Relaxed structures: C16H4Cl4N4

Biaxial strain was applied to C16H4Cl4N4 in the (010) plane. Positive strain is tensile. The atoms and the rest of the lattice relaxed, so that the only stress is the imposed one.

C16H4Cl4N4 (P-1), relaxed in r2SCAN+D3(BJ):
{"group": "P-1", "cell": {"a": 5.755, "b": 6.127, "c": 10.382, "alpha": 82.12, "beta": 76.47, "gamma": 82.0}, "sites": [["C", "2i", 0.2507, 0.9669, 0.3397], ["C", "2i", 0.29, 0.9586, 0.8106], ["C", "2i", 0.3595, 0.843, 0.2363], ["C", "2i", 0.368, 0.1305, 0.3716], ["C", "2i", 0.3777, 0.3925, 0.4967], ["C", "2i", 0.3852, 0.5684, 0.5812], ["C", "2i", 0.396, 0.8305, 0.7058], ["C", "2i", 0.4085, 0.1201, 0.8394], ["Cl", "2i", 0.207, 0.644, 0.2017], ["Cl", "2i", 0.2753, 0.2761, 0.9679], ["H", "2i", 0.074, 0.9346, 0.3976], ["H", "2i", 0.1134, 0.9275, 0.8687], ["N", "2i", 0.2505, 0.2465, 0.4779], ["N", "2i", 0.2667, 0.673, 0.6808]]}

C16H4Cl4N4 (P-1), relaxed in r2SCAN+D3(BJ)-ATM:
{"group": "P-1", "cell": {"a": 5.779, "b": 6.129, "c": 10.452, "alpha": 82.27, "beta": 76.45, "gamma": 82.16}, "sites": [["C", "2i", 0.2518, 0.9665, 0.3401], ["C", "2i", 0.2911, 0.9575, 0.8094], ["C", "2i", 0.36, 0.8434, 0.237], ["C", "2i", 0.3686, 0.1302, 0.3721], ["C", "2i", 0.3784, 0.3921, 0.4967], ["C", "2i", 0.3858, 0.5681, 0.5808], ["C", "2i", 0.3965, 0.83, 0.7049], ["C", "2i", 0.4092, 0.119, 0.8383], ["Cl", "2i", 0.208, 0.6445, 0.2021], ["Cl", "2i", 0.2767, 0.2738, 0.9667], ["H", "2i", 0.0759, 0.9339, 0.3976], ["H", "2i", 0.1153, 0.926, 0.8671], ["N", "2i", 0.2517, 0.2458, 0.4779], ["N", "2i", 0.2679, 0.6722, 0.68]]}

C16H4Cl4N4 (P-1), -0.5% biaxial strain in the (010) plane, relaxed in r2SCAN+D3(BJ):
{"group": "P-1", "cell": {"a": 5.721, "b": 6.156, "c": 10.347, "alpha": 82.34, "beta": 76.5, "gamma": 81.93}, "sites": [["C", "2i", 0.2505, 0.9668, 0.3401], ["C", "2i", 0.2886, 0.959, 0.8114], ["C", "2i", 0.36, 0.8427, 0.2366], ["C", "2i", 0.368, 0.1305, 0.3718], ["C", "2i", 0.3774, 0.3925, 0.497], ["C", "2i", 0.3846, 0.5685, 0.5815], ["C", "2i", 0.3952, 0.8307, 0.7063], ["C", "2i", 0.4073, 0.1205, 0.8398], ["Cl", "2i", 0.2074, 0.6433, 0.2026], ["Cl", "2i", 0.2736, 0.2768, 0.9687], ["H", "2i", 0.0732, 0.9345, 0.3984], ["H", "2i", 0.1114, 0.928, 0.87], ["N", "2i", 0.25, 0.2466, 0.4784], ["N", "2i", 0.2656, 0.6732, 0.6816]]}

C16H4Cl4N4 (P-1), -0.5% biaxial strain in the (010) plane, relaxed in rVV10:
{"group": "P-1", "cell": {"a": 5.689, "b": 6.157, "c": 10.326, "alpha": 82.11, "beta": 76.28, "gamma": 81.88}, "sites": [["C", "2i", 0.2479, 0.9653, 0.3386], ["C", "2i", 0.2859, 0.9586, 0.8154], ["C", "2i", 0.359, 0.8408, 0.2341], ["C", "2i", 0.3666, 0.13, 0.3701], ["C", "2i", 0.3762, 0.3922, 0.4971], ["C", "2i", 0.3834, 0.5675, 0.5827], ["C", "2i", 0.3939, 0.8299, 0.7094], ["C", "2i", 0.4058, 0.1217, 0.8433], ["Cl", "2i", 0.2034, 0.639, 0.2012], ["Cl", "2i", 0.2687, 0.2811, 0.9728], ["H", "2i", 0.0688, 0.9313, 0.3982], ["H", "2i", 0.1066, 0.9266, 0.875], ["N", "2i", 0.2469, 0.2456, 0.4784], ["N", "2i", 0.2626, 0.6712, 0.6845]]}

C16H4Cl4N4 (P-1), -0.5% biaxial strain in the (010) plane, relaxed in r2SCAN+D3(BJ)-ATM:
{"group": "P-1", "cell": {"a": 5.743, "b": 6.162, "c": 10.406, "alpha": 82.52, "beta": 76.52, "gamma": 82.1}, "sites": [["C", "2i", 0.2516, 0.9665, 0.3405], ["C", "2i", 0.2897, 0.958, 0.8103], ["C", "2i", 0.3604, 0.843, 0.2371], ["C", "2i", 0.3686, 0.1303, 0.3722], ["C", "2i", 0.378, 0.3922, 0.497], ["C", "2i", 0.3852, 0.5683, 0.5812], ["C", "2i", 0.3957, 0.8303, 0.7055], ["C", "2i", 0.4081, 0.1194, 0.8389], ["Cl", "2i", 0.2084, 0.6436, 0.2029], ["Cl", "2i", 0.2752, 0.2745, 0.9678], ["H", "2i", 0.075, 0.9339, 0.3985], ["H", "2i", 0.1134, 0.9265, 0.8686], ["N", "2i", 0.2512, 0.2459, 0.4785], ["N", "2i", 0.2667, 0.6726, 0.6807]]}

C16H4Cl4N4 (P-1), +0.5% biaxial strain in the (010) plane, relaxed in r2SCAN+D3(BJ):
{"group": "P-1", "cell": {"a": 5.78, "b": 6.09, "c": 10.451, "alpha": 81.91, "beta": 76.5, "gamma": 82.01}, "sites": [["C", "2i", 0.2508, 0.9664, 0.3393], ["C", "2i", 0.2916, 0.9578, 0.8094], ["C", "2i", 0.359, 0.8431, 0.2364], ["C", "2i", 0.368, 0.1301, 0.3716], ["C", "2i", 0.3781, 0.3921, 0.4964], ["C", "2i", 0.3858, 0.568, 0.5807], ["C", "2i", 0.397, 0.8301, 0.7051], ["C", "2i", 0.4099, 0.1195, 0.8385], ["Cl", "2i", 0.2066, 0.6441, 0.2012], ["Cl", "2i", 0.2772, 0.2751, 0.9665], ["H", "2i", 0.0748, 0.9338, 0.3968], ["H", "2i", 0.1156, 0.9262, 0.867], ["N", "2i", 0.2513, 0.2457, 0.4774], ["N", "2i", 0.268, 0.6722, 0.6799]]}

C16H4Cl4N4 (P-1), +0.5% biaxial strain in the (010) plane, relaxed in rVV10:
{"group": "P-1", "cell": {"a": 5.747, "b": 6.085, "c": 10.43, "alpha": 81.65, "beta": 76.27, "gamma": 81.99}, "sites": [["C", "2i", 0.2481, 0.9647, 0.3377], ["C", "2i", 0.2888, 0.9574, 0.8134], ["C", "2i", 0.3579, 0.8411, 0.2338], ["C", "2i", 0.3666, 0.1294, 0.3699], ["C", "2i", 0.3769, 0.3918, 0.4965], ["C", "2i", 0.3845, 0.567, 0.5818], ["C", "2i", 0.3956, 0.8295, 0.7081], ["C", "2i", 0.4082, 0.1208, 0.8421], ["Cl", "2i", 0.2024, 0.6397, 0.1995], ["Cl", "2i", 0.2722, 0.2794, 0.9707], ["H", "2i", 0.0702, 0.9303, 0.3964], ["H", "2i", 0.1106, 0.9248, 0.8719], ["N", "2i", 0.2482, 0.2445, 0.4773], ["N", "2i", 0.2649, 0.6704, 0.6827]]}

C16H4Cl4N4 (P-1), +0.5% biaxial strain in the (010) plane, relaxed in r2SCAN+D3(BJ)-ATM:
{"group": "P-1", "cell": {"a": 5.802, "b": 6.096, "c": 10.511, "alpha": 82.09, "beta": 76.51, "gamma": 82.17}, "sites": [["C", "2i", 0.2519, 0.9662, 0.3397], ["C", "2i", 0.2927, 0.9568, 0.8084], ["C", "2i", 0.3594, 0.8436, 0.2369], ["C", "2i", 0.3686, 0.13, 0.3721], ["C", "2i", 0.3787, 0.3918, 0.4964], ["C", "2i", 0.3864, 0.5677, 0.5804], ["C", "2i", 0.3975, 0.8296, 0.7043], ["C", "2i", 0.4106, 0.1183, 0.8377], ["Cl", "2i", 0.2076, 0.6446, 0.2016], ["Cl", "2i", 0.2787, 0.2728, 0.9655], ["H", "2i", 0.0766, 0.9334, 0.3969], ["H", "2i", 0.1176, 0.9248, 0.8657], ["N", "2i", 0.2525, 0.2451, 0.4775], ["N", "2i", 0.2692, 0.6716, 0.6791]]}

C16H4Cl4N4 (P-1), +1% biaxial strain in the (010) plane, relaxed in r2SCAN+D3(BJ):
{"group": "P-1", "cell": {"a": 5.808, "b": 6.057, "c": 10.503, "alpha": 81.73, "beta": 76.5, "gamma": 82.08}, "sites": [["C", "2i", 0.2506, 0.9662, 0.339], ["C", "2i", 0.2934, 0.9574, 0.8085], ["C", "2i", 0.358, 0.8432, 0.2363], ["C", "2i", 0.3678, 0.1299, 0.3716], ["C", "2i", 0.3784, 0.3919, 0.4962], ["C", "2i", 0.3864, 0.5679, 0.5804], ["C", "2i", 0.3981, 0.83, 0.7045], ["C", "2i", 0.4116, 0.1192, 0.8379], ["Cl", "2i", 0.2057, 0.6444, 0.2006], ["Cl", "2i", 0.2796, 0.2745, 0.9654], ["H", "2i", 0.0752, 0.9335, 0.396], ["H", "2i", 0.1181, 0.9256, 0.8656], ["N", "2i", 0.2518, 0.2453, 0.477], ["N", "2i", 0.2694, 0.6719, 0.6791]]}

C16H4Cl4N4 (P-1), +1% biaxial strain in the (010) plane, relaxed in rVV10:
{"group": "P-1", "cell": {"a": 5.775, "b": 6.05, "c": 10.482, "alpha": 81.44, "beta": 76.27, "gamma": 82.05}, "sites": [["C", "2i", 0.2481, 0.9644, 0.3372], ["C", "2i", 0.2902, 0.9569, 0.8125], ["C", "2i", 0.3573, 0.8413, 0.2336], ["C", "2i", 0.3665, 0.1292, 0.3698], ["C", "2i", 0.3772, 0.3916, 0.4962], ["C", "2i", 0.385, 0.5668, 0.5814], ["C", "2i", 0.3965, 0.8293, 0.7075], ["C", "2i", 0.4096, 0.1203, 0.8415], ["Cl", "2i", 0.2018, 0.64, 0.1986], ["Cl", "2i", 0.274, 0.2787, 0.9696], ["H", "2i", 0.0708, 0.9299, 0.3954], ["H", "2i", 0.1127, 0.9241, 0.8704], ["N", "2i", 0.2487, 0.244, 0.4768], ["N", "2i", 0.266, 0.6701, 0.6818]]}

C16H4Cl4N4 (P-1), +1% biaxial strain in the (010) plane, relaxed in r2SCAN+D3(BJ)-ATM:
{"group": "P-1", "cell": {"a": 5.831, "b": 6.063, "c": 10.563, "alpha": 81.91, "beta": 76.51, "gamma": 82.23}, "sites": [["C", "2i", 0.2515, 0.966, 0.3394], ["C", "2i", 0.2947, 0.9564, 0.8075], ["C", "2i", 0.3583, 0.8436, 0.2369], ["C", "2i", 0.3683, 0.1298, 0.3721], ["C", "2i", 0.379, 0.3916, 0.4962], ["C", "2i", 0.387, 0.5676, 0.58], ["C", "2i", 0.3987, 0.8296, 0.7037], ["C", "2i", 0.4125, 0.1181, 0.837], ["Cl", "2i", 0.2064, 0.6448, 0.2011], ["Cl", "2i", 0.2813, 0.2722, 0.9644], ["H", "2i", 0.0769, 0.933, 0.3962], ["H", "2i", 0.1202, 0.9243, 0.8643], ["N", "2i", 0.2529, 0.2447, 0.4771], ["N", "2i", 0.2706, 0.6713, 0.6784]]}

C16H4Cl4N4 (P-1), +1% biaxial strain in the (010) plane, other dimensions held, relaxed in r2SCAN+D3(BJ):
{"group": "P-1", "cell": {"a": 5.809, "b": 6.124, "c": 10.504, "alpha": 82.04, "beta": 76.49, "gamma": 81.89}, "sites": [["C", "2i", 0.253, 0.9683, 0.3401], ["C", "2i", 0.2921, 0.9562, 0.8082], ["C", "2i", 0.3608, 0.8456, 0.2373], ["C", "2i", 0.3692, 0.1314, 0.3724], ["C", "2i", 0.3789, 0.3925, 0.4965], ["C", "2i", 0.3864, 0.5679, 0.5804], ["C", "2i", 0.3971, 0.8292, 0.7041], ["C", "2i", 0.4094, 0.117, 0.8373], ["Cl", "2i", 0.2099, 0.6477, 0.2019], ["Cl", "2i", 0.2769, 0.2713, 0.9652], ["H", "2i", 0.0779, 0.9361, 0.3972], ["H", "2i", 0.1172, 0.9249, 0.8655], ["N", "2i", 0.253, 0.2467, 0.4777], ["N", "2i", 0.2692, 0.6719, 0.6791]]}

C16H4Cl4N4 (P-1), +1% biaxial strain in the (010) plane, other dimensions held, relaxed in rVV10:
{"group": "P-1", "cell": {"a": 5.776, "b": 6.122, "c": 10.482, "alpha": 81.78, "beta": 76.27, "gamma": 81.85}, "sites": [["C", "2i", 0.2504, 0.9666, 0.3384], ["C", "2i", 0.2892, 0.9559, 0.8121], ["C", "2i", 0.3599, 0.8437, 0.2348], ["C", "2i", 0.3678, 0.1307, 0.3706], ["C", "2i", 0.3777, 0.3922, 0.4966], ["C", "2i", 0.3851, 0.5669, 0.5815], ["C", "2i", 0.3958, 0.8285, 0.7071], ["C", "2i", 0.4076, 0.1182, 0.8409], ["Cl", "2i", 0.2061, 0.6434, 0.2], ["Cl", "2i", 0.2715, 0.2755, 0.9694], ["H", "2i", 0.0734, 0.9327, 0.3968], ["H", "2i", 0.1121, 0.9236, 0.8704], ["N", "2i", 0.2499, 0.2454, 0.4777], ["N", "2i", 0.2662, 0.6701, 0.6819]]}

C16H4Cl4N4 (P-1), +1% biaxial strain in the (010) plane, other dimensions held, relaxed in r2SCAN+D3(BJ)-ATM:
{"group": "P-1", "cell": {"a": 5.831, "b": 6.133, "c": 10.564, "alpha": 82.25, "beta": 76.5, "gamma": 82.04}, "sites": [["C", "2i", 0.2541, 0.9681, 0.3405], ["C", "2i", 0.2933, 0.9552, 0.8072], ["C", "2i", 0.3612, 0.8461, 0.2379], ["C", "2i", 0.3698, 0.1313, 0.3728], ["C", "2i", 0.3795, 0.3922, 0.4966], ["C", "2i", 0.387, 0.5676, 0.5801], ["C", "2i", 0.3977, 0.8287, 0.7034], ["C", "2i", 0.4102, 0.1159, 0.8365], ["Cl", "2i", 0.2108, 0.6482, 0.2023], ["Cl", "2i", 0.2786, 0.2689, 0.9643], ["H", "2i", 0.0798, 0.9356, 0.3973], ["H", "2i", 0.1193, 0.9235, 0.8643], ["N", "2i", 0.2542, 0.2462, 0.4778], ["N", "2i", 0.2704, 0.6712, 0.6785]]}
